Relaxed structures: K2SrTa2O7

Hydrostatic pressure was applied to K2SrTa2O7. The atoms and the lattice relaxed at each pressure.

K2SrTa2O7 (I4/mmm), relaxed in r2SCAN+SOC (our DFT code):
{"group": "I4/mmm", "cell": {"a": 3.978, "c": 21.77}, "sites": [["K", "4e", 0, 0, 0.1932], ["O", "2b", 0, 0, 0.5], ["O", "4e", 0, 0, 0.3183], ["O", "8g", 0, 0.5, 0.0877], ["Sr", "2a", 0, 0, 0], ["Ta", "4e", 0, 0, 0.4033]]}

K2SrTa2O7 (I4/mmm), relaxed in LDA (SIESTA):
{"group": "I4/mmm", "cell": {"a": 3.931, "c": 21.248}, "sites": [["K", "4e", 0, 0, 0.1926], ["O", "2b", 0, 0, 0.5], ["O", "4e", 0, 0, 0.3155], ["O", "8g", 0, 0.5, 0.0881], ["Sr", "2a", 0, 0, 0], ["Ta", "4e", 0, 0, 0.4025]]}

K2SrTa2O7 (I4/mmm), at 3 GPa, relaxed in r2SCAN (our DFT code):
{"group": "I4/mmm", "cell": {"a": 3.956, "c": 21.461}, "sites": [["K", "4e", 0, 0, 0.1936], ["O", "2b", 0, 0, 0.5], ["O", "4e", 0, 0, 0.3162], ["O", "8g", 0, 0.5, 0.0885], ["Sr", "2a", 0, 0, 0], ["Ta", "4e", 0, 0, 0.4023]]}

K2SrTa2O7 (I4/mmm), at 3 GPa, relaxed in PBEsol (our DFT code):
{"group": "I4/mmm", "cell": {"a": 3.948, "c": 21.366}, "sites": [["K", "4e", 0, 0, 0.1934], ["O", "2b", 0, 0, 0.5], ["O", "4e", 0, 0, 0.3156], ["O", "8g", 0, 0.5, 0.0882], ["Sr", "2a", 0, 0, 0], ["Ta", "4e", 0, 0, 0.4023]]}

K2SrTa2O7 (I4/mmm), at 3 GPa, relaxed in r2SCAN+SOC (our DFT code):
{"group": "I4/mmm", "cell": {"a": 3.955, "c": 21.457}, "sites": [["K", "4e", 0, 0, 0.1936], ["O", "2b", 0, 0, 0.5], ["O", "4e", 0, 0, 0.3162], ["O", "8g", 0, 0.5, 0.0884], ["Sr", "2a", 0, 0, 0], ["Ta", "4e", 0, 0, 0.4023]]}

K2SrTa2O7 (I4/mmm), at 3 GPa, relaxed in LDA (SIESTA):
{"group": "I4/mmm", "cell": {"a": 3.91, "c": 20.999}, "sites": [["K", "4e", 0, 0, 0.1926], ["O", "2b", 0, 0, 0.5], ["O", "4e", 0, 0, 0.3139], ["O", "8g", 0, 0.5, 0.0886], ["Sr", "2a", 0, 0, 0], ["Ta", "4e", 0, 0, 0.4017]]}

K2SrTa2O7 (I4/mmm), at 6 GPa, relaxed in r2SCAN (our DFT code):
{"group": "I4/mmm", "cell": {"a": 3.935, "c": 21.214}, "sites": [["K", "4e", 0, 0, 0.1936], ["O", "2b", 0, 0, 0.5], ["O", "4e", 0, 0, 0.3146], ["O", "8g", 0, 0.5, 0.0889], ["Sr", "2a", 0, 0, 0], ["Ta", "4e", 0, 0, 0.4015]]}

K2SrTa2O7 (I4/mmm), at 6 GPa, relaxed in PBEsol (our DFT code):
{"group": "I4/mmm", "cell": {"a": 3.926, "c": 21.108}, "sites": [["K", "4e", 0, 0, 0.1933], ["O", "2b", 0, 0, 0.5], ["O", "4e", 0, 0, 0.314], ["O", "8g", 0, 0.5, 0.0887], ["Sr", "2a", 0, 0, 0], ["Ta", "4e", 0, 0, 0.4015]]}

K2SrTa2O7 (I4/mmm), at 6 GPa, relaxed in r2SCAN+SOC (our DFT code):
{"group": "I4/mmm", "cell": {"a": 3.934, "c": 21.21}, "sites": [["K", "4e", 0, 0, 0.1936], ["O", "2b", 0, 0, 0.5], ["O", "4e", 0, 0, 0.3146], ["O", "8g", 0, 0.5, 0.0889], ["Sr", "2a", 0, 0, 0], ["Ta", "4e", 0, 0, 0.4015]]}

K2SrTa2O7 (I4/mmm), at 6 GPa, relaxed in LDA (SIESTA):
{"group": "I4/mmm", "cell": {"a": 3.891, "c": 20.78}, "sites": [["K", "4e", 0, 0, 0.1925], ["O", "2b", 0, 0, 0.5], ["O", "4e", 0, 0, 0.3125], ["O", "8g", 0, 0.5, 0.0891], ["Sr", "2a", 0, 0, 0], ["Ta", "4e", 0, 0, 0.4009]]}

K2SrTa2O7 (I4/mmm), at 9 GPa, relaxed in r2SCAN (our DFT code):
{"group": "I4/mmm", "cell": {"a": 3.915, "c": 21.004}, "sites": [["K", "4e", 0, 0, 0.1934], ["O", "2b", 0, 0, 0.5], ["O", "4e", 0, 0, 0.3133], ["O", "8g", 0, 0.5, 0.0893], ["Sr", "2a", 0, 0, 0], ["Ta", "4e", 0, 0, 0.4009]]}

K2SrTa2O7 (I4/mmm), at 9 GPa, relaxed in PBEsol (our DFT code):
{"group": "I4/mmm", "cell": {"a": 3.906, "c": 20.893}, "sites": [["K", "4e", 0, 0, 0.1931], ["O", "2b", 0, 0, 0.5], ["O", "4e", 0, 0, 0.3126], ["O", "8g", 0, 0.5, 0.0891], ["Sr", "2a", 0, 0, 0], ["Ta", "4e", 0, 0, 0.4009]]}

K2SrTa2O7 (I4/mmm), at 9 GPa, relaxed in r2SCAN+SOC (our DFT code):
{"group": "I4/mmm", "cell": {"a": 3.914, "c": 21.0}, "sites": [["K", "4e", 0, 0, 0.1934], ["O", "2b", 0, 0, 0.5], ["O", "4e", 0, 0, 0.3133], ["O", "8g", 0, 0.5, 0.0893], ["Sr", "2a", 0, 0, 0], ["Ta", "4e", 0, 0, 0.4009]]}

K2SrTa2O7 (I4/mmm), at 9 GPa, relaxed in LDA (SIESTA):
{"group": "I4/mmm", "cell": {"a": 3.872, "c": 20.604}, "sites": [["K", "4e", 0, 0, 0.1922], ["O", "2b", 0, 0, 0.5], ["O", "4e", 0, 0, 0.3114], ["O", "8g", 0, 0.5, 0.0893], ["Sr", "2a", 0, 0, 0], ["Ta", "4e", 0, 0, 0.4004]]}

K2SrTa2O7 (I4/mmm), at 12 GPa, relaxed in r2SCAN (our DFT code):
{"group": "I4/mmm", "cell": {"a": 3.897, "c": 20.819}, "sites": [["K", "4e", 0, 0, 0.1931], ["O", "2b", 0, 0, 0.5], ["O", "4e", 0, 0, 0.3121], ["O", "8g", 0, 0.5, 0.0896], ["Sr", "2a", 0, 0, 0], ["Ta", "4e", 0, 0, 0.4004]]}

K2SrTa2O7 (I4/mmm), at 12 GPa, relaxed in PBEsol (our DFT code):
{"group": "I4/mmm", "cell": {"a": 3.888, "c": 20.703}, "sites": [["K", "4e", 0, 0, 0.1927], ["O", "2b", 0, 0, 0.5], ["O", "4e", 0, 0, 0.3114], ["O", "8g", 0, 0.5, 0.0894], ["Sr", "2a", 0, 0, 0], ["Ta", "4e", 0, 0, 0.4003]]}

K2SrTa2O7 (I4/mmm), at 12 GPa, relaxed in r2SCAN+SOC (our DFT code):
{"group": "I4/mmm", "cell": {"a": 3.896, "c": 20.815}, "sites": [["K", "4e", 0, 0, 0.1931], ["O", "2b", 0, 0, 0.5], ["O", "4e", 0, 0, 0.3122], ["O", "8g", 0, 0.5, 0.0895], ["Sr", "2a", 0, 0, 0], ["Ta", "4e", 0, 0, 0.4004]]}

K2SrTa2O7 (I4/mmm), at 12 GPa, relaxed in LDA (SIESTA):
{"group": "I4/mmm", "cell": {"a": 3.855, "c": 20.442}, "sites": [["K", "4e", 0, 0, 0.1919], ["O", "2b", 0, 0, 0.5], ["O", "4e", 0, 0, 0.3103], ["O", "8g", 0, 0.5, 0.0895], ["Sr", "2a", 0, 0, 0], ["Ta", "4e", 0, 0, 0.3999]]}
